Computed properties of La2InScO6 (R3)

La2InScO6 was modelled from Y3ScO6 (R3; itself made from Y2O3 by substitution) by replacing Y by In, then replacing 66.7% of the In by La in an ordered pattern.

We optimised the atoms and lattice with plane-wave PBEsol in VASP, keeping the symmetry. For comparison we relaxed it with the machine-learned potential SevenNet-0.

Computing times, on virtual CPUs of a shared server
Method | k-points | One run
PBEsol (VASP) | 6×6×6 | 4.8 min on 1 CPU
SevenNet-0 | n/a | under 1 s on 1 CPU
One run is the wall time to compute the 10-atom cell from scratch, at fixed geometry with those k-points, plus any analysis of its bands, orbitals and charges, which differs between methods.

The crystal is trigonal (R3). Its primitive cell in extended XYZ format, in Å:
10
Lattice="-2.8944 -4.7221 1.6711 0 -4.7221 -3.3421 2.8944 -4.7221 1.6711" pbc="T T T"
O -1.832 -8.124 0.398
O -1.206 -5.794 -1.998
O -1.127 -5.794 2.044
O 0.572 -8.124 -1.786
O 1.261 -8.124 1.388
O 2.334 -5.794 -0.046
Sc 0 -2.071 0
La 0 -5.391 0
La 0 -12.468 0
In 0 -9.15 0

La has 6 O at 2.36 to 2.60 Å; Sc has 6 O at 2.06 to 2.13 Å; In has 6 O at 2.14 to 2.20 Å.

Property | PBEsol | SevenNet-0
Band gap (eV) | 4.08 | n/a
Formation energy (eV/atom) | −3.103 | −3.046
Volume per atom (Å³) | 13.70 | 14.32
Bulk modulus (GPa) | n/a | 114
Harmonic-mean electron mass (m_e) | 0.668 | n/a
Harmonic-mean hole mass (m_e) | 1.63 | n/a

In PBEsol the gap is indirect; the valence edge is mainly O p.

At 0 K, SevenNet-0 finds no imaginary vibration in a supercell of 80 atoms.